Relaxed structures: CoCuBC

In CoCuBC, every Co atom was replaced by Fe, Ni or Ru. Each began in the structure of CoCuBC, and the atoms and the lattice relaxed within its symmetry.

CoCuBC (Amm2), relaxed in LDA (VASP):
{"group": "Amm2", "cell": {"a": 2.69, "b": 3.253, "c": 7.192}, "sites": [["B", "2b", 0.5, 0, 0.548], ["C", "2a", 0, 0, 0.4352], ["Co", "2b", 0.5, 0, 0.8537], ["Cu", "2a", 0, 0, 0.163]]}

FeCuBC (Amm2), spin-polarized, not the ground state, relaxed in LDA (VASP) (doubtful):
{"group": "Amm2", "cell": {"a": 2.652, "b": 3.172, "c": 7.394}, "sites": [["B", "2b", 0.5, 0, 0.5506], ["C", "2a", 0, 0, 0.4302], ["Cu", "2a", 0, 0, 0.1625], ["Fe", "2b", 0.5, 0, 0.8568]]}

NiCuBC (Amm2), unstable to distortion according to a learned potential, relaxed in LDA (VASP):
{"group": "Amm2", "cell": {"a": 2.716, "b": 3.336, "c": 7.162}, "sites": [["B", "2b", 0.5, 0, 0.5462], ["C", "2a", 0, 0, 0.4418], ["Cu", "2a", 0, 0, 0.1645], ["Ni", "2b", 0.5, 0, 0.8475]]}

RuCuBC (Amm2), relaxed in LDA (VASP):
{"group": "Amm2", "cell": {"a": 2.715, "b": 3.499, "c": 7.433}, "sites": [["B", "2b", 0.5, 0, 0.5487], ["C", "2a", 0, 0, 0.4324], ["Cu", "2a", 0, 0, 0.1656], ["Ru", "2b", 0.5, 0, 0.8533]]}

RuCuBC (Amm2), held on the lattice of CoCuBC, relaxed in PBEsol (Quantum ESPRESSO):
{"group": "Amm2", "cell": {"a": 2.703, "b": 3.279, "c": 7.254}, "sites": [["B", "2b", 0.5, 0, 0.5548], ["C", "2a", 0, 0, 0.4333], ["Cu", "2a", 0, 0, 0.16], ["Ru", "2b", 0.5, 0, 0.8519]]}

RuCuBC (Amm2), held on the lattice of CoCuBC, relaxed in LDA (VASP):
{"group": "Amm2", "cell": {"a": 2.69, "b": 3.253, "c": 7.193}, "sites": [["B", "2b", 0.5, 0, 0.5549], ["C", "2a", 0, 0, 0.4339], ["Cu", "2a", 0, 0, 0.1597], ["Ru", "2b", 0.5, 0, 0.8515]]}
